Relaxed structures: LaSiGeTaO8

Biaxial strain was applied to LaSiGeTaO8 in the (100) plane. Positive strain is tensile. Indices refer to the conventional cell of the ordered crystal (I-4m2). The atoms and the rest of the lattice relaxed, so that the only stress is the imposed one.

LaSiGeTaO8 (I-4m2), -1.5% biaxial strain in the (100) plane, relaxed in PBEsol (GPAW):
{"group": "Imm2", "cell": {"a": 6.847, "b": 7.014, "c": 6.04}, "sites": [["Ge", "2b", 0, 0.5, 0.7524], ["La", "2a", 0, 0, 0.9994], ["O", "4c", 0.1701, 0.5, 0.5351], ["O", "4c", 0.1972, 0, 0.6591], ["O", "4d", 0, 0.1945, 0.3412], ["O", "4d", 0, 0.3297, 0.9651], ["Si", "2a", 0, 0, 0.498], ["Ta", "2b", 0, 0.5, 0.2493]]}

LaSiGeTaO8 (I-4m2), -0.75% biaxial strain in the (100) plane, relaxed in PBEsol (GPAW):
{"group": "Imm2", "cell": {"a": 6.899, "b": 6.982, "c": 6.086}, "sites": [["Ge", "2b", 0, 0.5, 0.7511], ["La", "2a", 0, 0, 0.9998], ["O", "4c", 0.1696, 0.5, 0.5349], ["O", "4c", 0.196, 0, 0.6596], ["O", "4d", 0, 0.1946, 0.3405], ["O", "4d", 0, 0.3303, 0.9651], ["Si", "2a", 0, 0, 0.4991], ["Ta", "2b", 0, 0.5, 0.2496]]}

LaSiGeTaO8 (I-4m2), +0.75% biaxial strain in the (100) plane, relaxed in PBEsol (GPAW):
{"group": "Imm2", "cell": {"a": 6.922, "b": 7.004, "c": 6.178}, "sites": [["Ge", "2b", 0, 0.5, 0.751], ["La", "2a", 0, 0, 0.9998], ["O", "4c", 0.1686, 0.5, 0.5349], ["O", "4c", 0.1949, 0, 0.6607], ["O", "4d", 0, 0.1934, 0.3396], ["O", "4d", 0, 0.3314, 0.9651], ["Si", "2a", 0, 0, 0.4992], ["Ta", "2b", 0, 0.5, 0.2496]]}

LaSiGeTaO8 (I-4m2), +1.5% biaxial strain in the (100) plane, relaxed in PBEsol (GPAW):
{"group": "Imm2", "cell": {"a": 6.894, "b": 7.056, "c": 6.224}, "sites": [["Ge", "2b", 0, 0.5, 0.7519], ["La", "2a", 0, 0, 0.9998], ["O", "4c", 0.1681, 0.5, 0.5349], ["O", "4c", 0.195, 0, 0.6613], ["O", "4d", 0, 0.192, 0.3393], ["O", "4d", 0, 0.332, 0.965], ["Si", "2a", 0, 0, 0.4984], ["Ta", "2b", 0, 0.5, 0.2491]]}

LaSiGeTaO8 (I-4m2), +1.5% biaxial strain in the (100) plane, other dimensions held, relaxed in PBEsol (GPAW):
{"group": "Imm2", "cell": {"a": 6.951, "b": 7.056, "c": 6.224}, "sites": [["Ge", "2b", 0, 0.5, 0.7511], ["La", "2a", 0, 0, 0], ["O", "4c", 0.1678, 0.5, 0.5345], ["O", "4c", 0.1941, 0, 0.6613], ["O", "4d", 0, 0.192, 0.3391], ["O", "4d", 0, 0.3323, 0.9653], ["Si", "2a", 0, 0, 0.4991], ["Ta", "2b", 0, 0.5, 0.2493]]}
